Relaxed structures: CuInSn

In CuInSn, every In atom was replaced by Ag, Sb or Au. Each began in the structure of CuInSn, and the atoms and the lattice relaxed within its symmetry.

CuInSn (P4/nmm), relaxed in LDA (VASP):
{"group": "P4/nmm", "origin": 2, "cell": {"a": 4.42, "c": 6.287}, "sites": [["Cu", "2c", 0.25, 0.25, 0.7491], ["In", "2a", 0.25, 0.75, 0], ["Sn", "2b", 0.25, 0.75, 0.5]]}

CuInSn (P4/nmm), relaxed in BEEF-vdW (VASP):
{"group": "P4/nmm", "origin": 2, "cell": {"a": 4.608, "c": 6.548}, "sites": [["Cu", "2c", 0.25, 0.25, 0.7475], ["In", "2a", 0.25, 0.75, 0], ["Sn", "2b", 0.25, 0.75, 0.5]]}

CuInSn (P4/nmm), relaxed in r2SCAN+rVV10 (VASP):
{"group": "P4/nmm", "origin": 2, "cell": {"a": 4.466, "c": 6.366}, "sites": [["Cu", "2c", 0.25, 0.25, 0.7474], ["In", "2a", 0.25, 0.75, 0], ["Sn", "2b", 0.25, 0.75, 0.5]]}

CuAgSn (P4/nmm), relaxed in PBEsol (our DFT code):
{"group": "P4/nmm", "origin": 2, "cell": {"a": 4.469, "c": 5.741}, "sites": [["Ag", "2a", 0.25, 0.75, 0], ["Cu", "2c", 0.25, 0.25, 0.7526], ["Sn", "2b", 0.25, 0.75, 0.5]]}

CuAgSn (P4/nmm), relaxed in LDA (VASP):
{"group": "P4/nmm", "origin": 2, "cell": {"a": 4.425, "c": 5.673}, "sites": [["Ag", "2a", 0.25, 0.75, 0], ["Cu", "2c", 0.25, 0.25, 0.7552], ["Sn", "2b", 0.25, 0.75, 0.5]]}

CuAgSn (P4/nmm), relaxed in BEEF-vdW (VASP):
{"group": "P4/nmm", "origin": 2, "cell": {"a": 4.633, "c": 5.923}, "sites": [["Ag", "2a", 0.25, 0.75, 0], ["Cu", "2c", 0.25, 0.25, 0.7467], ["Sn", "2b", 0.25, 0.75, 0.5]]}

CuAgSn (P4/nmm), relaxed in r2SCAN+rVV10 (VASP):
{"group": "P4/nmm", "origin": 2, "cell": {"a": 4.483, "c": 5.768}, "sites": [["Ag", "2a", 0.25, 0.75, 0], ["Cu", "2c", 0.25, 0.25, 0.7504], ["Sn", "2b", 0.25, 0.75, 0.5]]}

CuSbSn (P4/nmm), relaxed in r2SCAN (our DFT code):
{"group": "P4/nmm", "origin": 2, "cell": {"a": 4.59, "c": 6.525}, "sites": [["Cu", "2c", 0.25, 0.25, 0.7533], ["Sb", "2a", 0.25, 0.75, 0], ["Sn", "2b", 0.25, 0.75, 0.5]]}

CuSbSn (P4/nmm), relaxed in PBEsol (our DFT code):
{"group": "P4/nmm", "origin": 2, "cell": {"a": 4.559, "c": 6.461}, "sites": [["Cu", "2c", 0.25, 0.25, 0.7536], ["Sb", "2a", 0.25, 0.75, 0], ["Sn", "2b", 0.25, 0.75, 0.5]]}

CuSbSn (P4/nmm), relaxed in LDA (VASP):
{"group": "P4/nmm", "origin": 2, "cell": {"a": 4.528, "c": 6.412}, "sites": [["Cu", "2c", 0.25, 0.25, 0.7523], ["Sb", "2a", 0.25, 0.75, 0], ["Sn", "2b", 0.25, 0.75, 0.5]]}

CuSbSn (P4/nmm), relaxed in BEEF-vdW (VASP):
{"group": "P4/nmm", "origin": 2, "cell": {"a": 4.669, "c": 6.654}, "sites": [["Cu", "2c", 0.25, 0.25, 0.7571], ["Sb", "2a", 0.25, 0.75, 0], ["Sn", "2b", 0.25, 0.75, 0.5]]}

CuSbSn (P4/nmm), relaxed in r2SCAN+rVV10 (VASP):
{"group": "P4/nmm", "origin": 2, "cell": {"a": 4.575, "c": 6.494}, "sites": [["Cu", "2c", 0.25, 0.25, 0.7524], ["Sb", "2a", 0.25, 0.75, 0], ["Sn", "2b", 0.25, 0.75, 0.5]]}

CuAuSn (P4/nmm), relaxed in r2SCAN (our DFT code):
{"group": "P4/nmm", "origin": 2, "cell": {"a": 4.548, "c": 5.643}, "sites": [["Au", "2a", 0.25, 0.75, 0], ["Cu", "2c", 0.25, 0.25, 0.7583], ["Sn", "2b", 0.25, 0.75, 0.5]]}

CuAuSn (P4/nmm), relaxed in PBEsol (our DFT code):
{"group": "P4/nmm", "origin": 2, "cell": {"a": 4.502, "c": 5.629}, "sites": [["Au", "2a", 0.25, 0.75, 0], ["Cu", "2c", 0.25, 0.25, 0.7603], ["Sn", "2b", 0.25, 0.75, 0.5]]}

CuAuSn (P4/nmm), relaxed in LDA (VASP):
{"group": "P4/nmm", "origin": 2, "cell": {"a": 4.462, "c": 5.583}, "sites": [["Au", "2a", 0.25, 0.75, 0], ["Cu", "2c", 0.25, 0.25, 0.7606], ["Sn", "2b", 0.25, 0.75, 0.5]]}

CuAuSn (P4/nmm), relaxed in BEEF-vdW (VASP):
{"group": "P4/nmm", "origin": 2, "cell": {"a": 4.652, "c": 5.794}, "sites": [["Au", "2a", 0.25, 0.75, 0], ["Cu", "2c", 0.25, 0.25, 0.7571], ["Sn", "2b", 0.25, 0.75, 0.5]]}

CuAuSn (P4/nmm), relaxed in r2SCAN+rVV10 (VASP):
{"group": "P4/nmm", "origin": 2, "cell": {"a": 4.528, "c": 5.619}, "sites": [["Au", "2a", 0.25, 0.75, 0], ["Cu", "2c", 0.25, 0.25, 0.7584], ["Sn", "2b", 0.25, 0.75, 0.5]]}

CuAgSn (P4/nmm), held on the lattice of CuInSn, relaxed in r2SCAN (our DFT code):
{"group": "P4/nmm", "origin": 2, "cell": {"a": 4.485, "c": 6.388}, "sites": [["Ag", "2a", 0.25, 0.75, 0], ["Cu", "2c", 0.25, 0.25, 0.7468], ["Sn", "2b", 0.25, 0.75, 0.5]]}

CuAgSn (P4/nmm), held on the lattice of CuInSn, relaxed in PBEsol (our DFT code):
{"group": "P4/nmm", "origin": 2, "cell": {"a": 4.462, "c": 6.35}, "sites": [["Ag", "2a", 0.25, 0.75, 0], ["Cu", "2c", 0.25, 0.25, 0.7515], ["Sn", "2b", 0.25, 0.75, 0.5]]}

CuAgSn (P4/nmm), held on the lattice of CuInSn, relaxed in LDA (VASP):
{"group": "P4/nmm", "origin": 2, "cell": {"a": 4.42, "c": 6.288}, "sites": [["Ag", "2a", 0.25, 0.75, 0], ["Cu", "2c", 0.25, 0.25, 0.7547], ["Sn", "2b", 0.25, 0.75, 0.5]]}

CuAgSn (P4/nmm), held on the lattice of CuInSn, relaxed in BEEF-vdW (VASP):
{"group": "P4/nmm", "origin": 2, "cell": {"a": 4.608, "c": 6.548}, "sites": [["Ag", "2a", 0.25, 0.75, 0], ["Cu", "2c", 0.25, 0.25, 0.7452], ["Sn", "2b", 0.25, 0.75, 0.5]]}

CuAgSn (P4/nmm), held on the lattice of CuInSn, relaxed in r2SCAN+rVV10 (VASP):
{"group": "P4/nmm", "origin": 2, "cell": {"a": 4.466, "c": 6.366}, "sites": [["Ag", "2a", 0.25, 0.75, 0], ["Cu", "2c", 0.25, 0.25, 0.7484], ["Sn", "2b", 0.25, 0.75, 0.5]]}
